Crystal record: Rh4Zn3P (I4/mmm)

Rh4Zn3P was derived from Rh4Zn3Sb (I4/mmm) by replacing Sb by P.

The geometry is from r2SCAN (our DFT code, 500 eV cutoff) under symmetry constraints. Single-point runs followed with the hybrid HSE06 (our DFT code). Values from PBEsol (our DFT code) follow a separate relaxation.

Computing times, on virtual CPUs of a shared AMD EPYC server
Method | k-points | One run
r2SCAN (our DFT code) | 8×8×8 | 59 s on 1 CPU
r2SCAN (VASP) | 8×8×8 | not given
PBEsol (our DFT code) | 8×8×8 | 47 s on 1 CPU
MS-B86bl (VASP) | 8×8×8 | not given
r2SCAN+SOC (our DFT code) | 8×8×8 | 1.7 min on 1 CPU
HSE06 (our DFT code) | 7×7×7 | 56 s on 6 CPUs
PBEsol+DMFT (w2dynamics) | 10×10×10 | not given
One run is the wall time to compute the 8-atom cell from scratch, at fixed geometry with those k-points, plus any analysis of its bands, orbitals and charges, which differs between methods. DMFT's k-points and times are for primitive cells, which can have fewer atoms, and one run covers its bands and all the iterations of its loop.

A machine-learned potential finds that this structure, once disturbed, distorts and gains at least 13 meV per atom. The formation energy's elemental references include orthorhombic P. HSE06 tends to make a metal's bands too wide and its moments too large, so a GGA is often nearer to measurement. The density of states is a broadened average over interpolated bands, and can be 20% or more from the value at the Fermi level itself.

data_Rh4Zn3P
_symmetry_space_group_name_H-M 'I4/mmm'
_symmetry_Int_Tables_number 139
_cell_length_a 4.168
_cell_length_b 4.168
_cell_length_c 11.985
_cell_angle_alpha 90
_cell_angle_beta 90
_cell_angle_gamma 90
loop_
_atom_site_label
_atom_site_fract_x
_atom_site_fract_y
_atom_site_fract_z
Zn1 0 0 0
Zn2 0 0 0.246
Rh1 0 0.5 0.1173
P1 0 0 0.5

Formation energy (eV/atom): r2SCAN gives −0.523, PBEsol gives −0.500
Volume per atom (Å³): r2SCAN gives 13.01, PBEsol gives 12.86
Bulk modulus (GPa): PBEsol gives 213
Density of states at E_F (states/eV per atom): r2SCAN gives 0.24, HSE06 gives 0.15, PBEsol gives 0.26
Shear modulus (GPa): PBEsol gives 71
Debye temperature from elasticity (K): PBEsol gives 374

It has no band gap in r2SCAN, and the states at the Fermi level are mainly Rh d. It has none in HSE06 either. Dynamical mean-field theory (PBEsol+DMFT in w2dynamics; U = 4.5 eV and J = 0.67 eV on Rh d; a static U of 2 eV on P p) describes the paramagnet at 600 K. Such results depend on U and J, and some true Mott insulators stay metals. The paramagnet is a Fermi liquid. It has a mass enhancement of 1.1 and no large unscreened d moment.

At 0 K, PBEsol finds no imaginary vibration at the zone centre, though the machine-learned potential PET-MAD-S 1.6 finds it unstable, with imaginary vibration in a supercell of 64 atoms (down to 52i cm⁻¹).